Relaxed structures: Cd3Tl2Sb3

In Cd3Tl2Sb3, one Sb atom in 12 (next to 3 Cd and 1 Sb) was replaced by P, Se or Pb. All runs used one cell of 32 atoms, in which the atoms and the lattice relaxed.

Cd3Tl2Sb3 (P-1), relaxed in PBEsol:
{"group": "P-1", "cell": {"a": 4.904, "b": 8.883, "c": 11.809, "alpha": 111.45, "beta": 90.18, "gamma": 105.93}, "sites": [["Cd", "2i", 0.0559, 0.1145, 0.274], ["Cd", "2i", 0.3639, 0.7306, 0.3407], ["Cd", "2i", 0.3924, 0.7907, 0.9325], ["Sb", "2i", 0.0898, 0.1779, 0.5299], ["Sb", "2i", 0.1944, 0.3821, 0.1784], ["Sb", "2i", 0.4679, 0.9388, 0.1914], ["Tl", "2i", 0.1788, 0.3541, 0.8834], ["Tl", "2i", 0.3116, 0.6226, 0.6118]]}

P substituting for Sb (next to 3 Cd and 1 Sb) in Cd3Tl2Sb3 (P-1), 1 in 12, relaxed in PBEsol:
32
Lattice="-8.5528 2.4383 0.0233 0.0085 -9.7237 -0.0125 3.9627 2.4414 10.7823" pbc="T T T"
Cd -7.075 -4.887 0.744
Cd -7.079 0.013 0.773
Tl -3.585 0.012 1.23
Tl -3.549 -4.851 1.271
Sb -1.364 -7.344 2.026
Sb -6.125 -2.439 2.011
Sb -1.368 -2.373 2.052
Sb -6.174 2.427 2.051
Cd -0.384 -4.861 2.97
Cd -0.286 0 3.246
Cd -3.821 -7.297 3.654
Cd -3.811 -2.39 3.695
Tl 1.492 -7.183 4.195
Tl 1.484 -2.556 4.218
Sb -3.638 -4.855 5.07
Sb -3.512 0.03 5.126
P -1.032 0.009 5.711
Sb -0.889 -4.855 5.799
Tl -6.143 2.466 6.483
Tl -5.974 -2.435 6.591
Cd -0.772 -2.225 6.979
Cd -0.743 2.239 6.978
Cd -4.359 0.051 7.846
Cd -4.298 -4.895 7.851
Sb -3.169 -2.411 8.703
Sb -3.108 2.426 8.74
Sb 1.47 -2.376 8.79
Sb 1.495 2.432 8.779
Tl -1.014 -4.843 9.497
Tl -1.019 -0.002 9.64
Cd 2.491 -4.832 9.982
Cd 2.546 0.024 10.002

Se substituting for Sb (next to 3 Cd and 1 Sb) in Cd3Tl2Sb3 (P-1), 1 in 12, relaxed in PBEsol:
32
Lattice="-8.599 2.4391 -0.089 0.0075 -9.7309 -0.0151 4.126 2.4466 10.893" pbc="T T T"
Cd -7.04 -4.877 0.634
Cd -7.064 -0.009 0.669
Tl -3.573 0.011 1.237
Tl -3.554 -4.855 1.295
Sb -6.042 -7.313 1.886
Sb -6.018 -2.45 1.902
Sb -1.313 -7.292 2.027
Sb -1.339 -2.379 2.049
Cd -0.201 -4.829 2.912
Cd -0.192 0.016 3.023
Cd -3.767 -7.299 3.642
Cd -3.771 -2.392 3.694
Tl -6.975 -4.813 4.1
Tl -6.968 -0.016 4.124
Sb -3.615 -4.857 5.072
Sb -3.59 0.032 5.141
Sb -0.835 -4.857 5.697
Se -0.901 0.006 5.698
Tl -6.018 -2.417 6.557
Tl 2.487 -0.017 6.597
Cd -0.678 -2.374 7.094
Cd -0.683 2.388 7.096
Cd -4.276 -4.901 7.848
Cd -4.327 0.012 7.895
Sb -3.12 -2.439 8.71
Sb -3.097 2.41 8.745
Sb 1.53 -2.376 8.939
Sb 1.559 2.453 8.885
Tl -0.924 -4.858 9.525
Tl -0.926 0.008 9.61
Cd 2.588 -4.846 10.104
Cd 2.594 0.046 10.126

Pb substituting for Sb (next to 3 Cd and 1 Sb) in Cd3Tl2Sb3 (P-1), 1 in 12, relaxed in PBEsol:
32
Lattice="-8.5968 2.4334 -0.0228 0.0208 -9.6615 -0.0183 4.0368 2.4273 11.094" pbc="T T T"
Cd -7.157 -4.823 0.72
Cd -7.151 -0.014 0.721
Tl -3.577 -4.812 1.192
Tl -3.583 0.018 1.241
Sb -6.084 -7.243 1.885
Sb -6.129 -2.423 1.94
Sb -1.418 -7.213 2.133
Sb -1.438 -2.421 2.099
Cd -0.254 0 2.976
Cd -0.211 -4.8 3.057
Cd -3.896 -7.224 3.739
Cd -3.9 -2.393 3.73
Tl 1.494 -7.314 4.298
Tl -7.023 0.102 4.251
Sb -3.678 -4.806 5.194
Sb -3.714 0.017 5.189
Sb -0.913 -4.819 5.826
Pb -0.842 0.002 5.854
Tl -6.074 -2.347 6.733
Tl -6.062 2.403 6.809
Cd -0.656 -2.462 7.389
Cd -0.684 2.473 7.39
Cd -4.29 -4.804 7.976
Cd -4.225 0.011 7.992
Sb -3.147 -2.41 8.979
Sb -3.17 2.448 8.984
Sb 1.635 -2.414 9.093
Sb 1.597 2.471 9.116
Tl -0.939 0.011 9.741
Tl -0.929 -4.822 9.816
Cd 2.625 -4.806 10.398
Cd 2.567 0.033 10.365
